Mg3Y2Mn (P4/mmm)

Mg3Y2Mn was derived from Mg3Y2Sc (P4/mmm) by replacing Sc by Mn.

We optimised the atoms and lattice with plane-wave PBEsol in our DFT code, keeping the symmetry. For comparison we relaxed it with the machine-learned potential MACE-MPA-0, r2SCAN (our DFT code) and rMS-RPBEl (VASP).

Computing times, on virtual CPUs of a shared AMD EPYC server
Method | k-points | One run
PBEsol (our DFT code) | 11×11×4 | 54 s on 1 CPU
r2SCAN (our DFT code) | 11×11×4 | 71 s on 1 CPU
rMS-RPBEl (VASP) | 11×11×4 | not given
MACE-MPA-0 | n/a | under 1 s on 1 CPU
One run is the wall time to compute the 6-atom cell from scratch, at fixed geometry with those k-points, plus any analysis of its bands, orbitals and charges, which differs between methods.

The formation energy's elemental references include antiferromagnetic fcc Mn. rMS-RPBEl is a regularised meta-GGA “made simple”, meant for molecules on metals. The density of states is a broadened average over interpolated bands, and can be 20% or more from the value at the Fermi level itself. Bulk Mg3Y2Mn was computed with parallel spins. At its relaxed geometry under PBEsol, the lower of two antiparallel starts ends within 15 meV per magnetic atom, so the true order is left open.

The crystal is tetragonal (P4/mmm). Its primitive cell in POSCAR format:
Mg3Y2Mn
1.0
3.4254 0 0
0 3.4254 0
0 0 11.9298
Mg Mn Y
3 1 2
Direct
0.5 0.5 0.5
0.5 0.5 0.1263
0.5 0.5 0.8737
0 0 0
0 0 0.3108
0 0 0.6892

At 0 K, PBEsol finds no imaginary vibration at the zone centre, though MACE-MPA-0 finds it unstable, with imaginary vibration in a supercell of 24 atoms (down to 35i cm⁻¹). In PBEsol it is unstable against its elements.

Property | PBEsol | MACE-MPA-0 | r2SCAN | rMS-RPBEl
Formation energy (eV/atom) | 0.124 | 0.068 | −0.023 | n/a
Spin moment per atom (μB) | 0.55 | n/a | 0.62 | 0.71
Volume per atom (Å³) | 23.33 | 23.93 | 24.70 | n/a
Bulk modulus (GPa) | 46 | 39 | 45 | n/a
Density of states at E_F (states/eV per atom) | 0.96 | n/a | 0.76 | 0.89
Shear modulus (GPa) | 22 | 21 | 25 | n/a

It has no band gap in PBEsol. The hybrid HSE06 in our DFT code has no result, as it relaxes the crystal to another structure.